Relaxed structures: TiSiC2

In TiSiC2, one Ti atom in 8 (site 2 of 2) was replaced by V or Hf. All runs used one cell of 32 atoms, in which the atoms and the lattice relaxed.

V substituting for Ti (site 2 of 2) in TiSiC2 (R3m), 1 in 8, spin-polarized, relaxed in r2SCAN (VASP):
{"group": "R3m", "cell": {"a": 6.349, "c": 31.888}, "sites": [["C", "3a", 0, 0, 0.2443], ["C", "3a", 0, 0, 0.5002], ["C", "3a", 0, 0, 0.756], ["C", "3a", 0, 0, 0.9954], ["C", "9b", 0.0001, 0.5001, 0.0005], ["C", "9b", 0.0007, 0.5004, 0.7551], ["C", "9b", 0.1669, 0.3338, 0.833], ["C", "9b", 0.1721, 0.3441, 0.578], ["Si", "3a", 0, 0, 0.1854], ["Si", "3a", 0, 0, 0.4395], ["Si", "9b", 0.1669, 0.3338, 0.773], ["Si", "9b", 0.1676, 0.3352, 0.5186], ["Ti", "3a", 0, 0, 0.691], ["Ti", "9b", 0.0024, 0.5012, 0.9368], ["Ti", "9b", 0.0026, 0.5013, 0.6893], ["V", "3a", 0, 0, 0.9351]]}

V substituting for Ti (site 2 of 2) in TiSiC2 (R3m), 1 in 8, spin-polarized, relaxed in PBEsol (GPAW) (doubtful):
{"group": "R3m", "cell": {"a": 6.333, "c": 31.798}, "sites": [["C", "3a", 0, 0, 0.2448], ["C", "3a", 0, 0, 0.5001], ["C", "3a", 0, 0, 0.7555], ["C", "3a", 0, 0, 0.9958], ["C", "9b", 0.0002, 0.5001, 0.0005], ["C", "9b", 0.0006, 0.5003, 0.7548], ["C", "9b", 0.1669, 0.3339, 0.833], ["C", "9b", 0.1723, 0.3446, 0.5783], ["Si", "3a", 0, 0, 0.1855], ["Si", "3a", 0, 0, 0.4392], ["Si", "9b", 0.1668, 0.3337, 0.7727], ["Si", "9b", 0.1675, 0.3351, 0.5186], ["Ti", "3a", 0, 0, 0.6907], ["Ti", "9b", 0.0017, 0.5009, 0.9371], ["Ti", "9b", 0.0022, 0.5011, 0.6893], ["V", "3a", 0, 0, 0.9356]]}

Hf substituting for Ti (site 2 of 2) in TiSiC2 (R3m), 1 in 8, relaxed in r2SCAN (VASP):
{"group": "R3m", "cell": {"a": 6.394, "c": 32.157}, "sites": [["C", "3a", 0, 0, 0.0048], ["C", "3a", 0, 0, 0.2436], ["C", "3a", 0, 0, 0.499], ["C", "3a", 0, 0, 0.7549], ["C", "9b", 0.0003, 0.5002, 0.4993], ["C", "9b", 0.0003, 0.5002, 0.9997], ["C", "9b", 0.0097, 0.5049, 0.243], ["C", "9b", 0.1672, 0.3343, 0.089], ["Hf", "3a", 0, 0, 0.9377], ["Si", "3a", 0, 0, 0.1849], ["Si", "3a", 0, 0, 0.44], ["Si", "9b", 0.0005, 0.5002, 0.4397], ["Si", "9b", 0.0015, 0.5008, 0.1847], ["Ti", "3a", 0, 0, 0.6894], ["Ti", "9b", 0.1669, 0.3339, 0.2688], ["Ti", "9b", 0.1682, 0.3365, 0.0244]]}

Hf substituting for Ti (site 2 of 2) in TiSiC2 (R3m), 1 in 8, relaxed in PBEsol (GPAW):
{"group": "R3m", "cell": {"a": 6.376, "c": 32.094}, "sites": [["C", "3a", 0, 0, 0.0054], ["C", "3a", 0, 0, 0.2438], ["C", "3a", 0, 0, 0.499], ["C", "3a", 0, 0, 0.7544], ["C", "9b", 0.0004, 0.5002, 0.4992], ["C", "9b", 0.0005, 0.5002, 0.9997], ["C", "9b", 0.0109, 0.5055, 0.2432], ["C", "9b", 0.1672, 0.3344, 0.0887], ["Hf", "3a", 0, 0, 0.9383], ["Si", "3a", 0, 0, 0.1848], ["Si", "3a", 0, 0, 0.4397], ["Si", "9b", 0.0005, 0.5003, 0.4394], ["Si", "9b", 0.0014, 0.5007, 0.1846], ["Ti", "3a", 0, 0, 0.6892], ["Ti", "9b", 0.1667, 0.3335, 0.2692], ["Ti", "9b", 0.1685, 0.337, 0.0243]]}
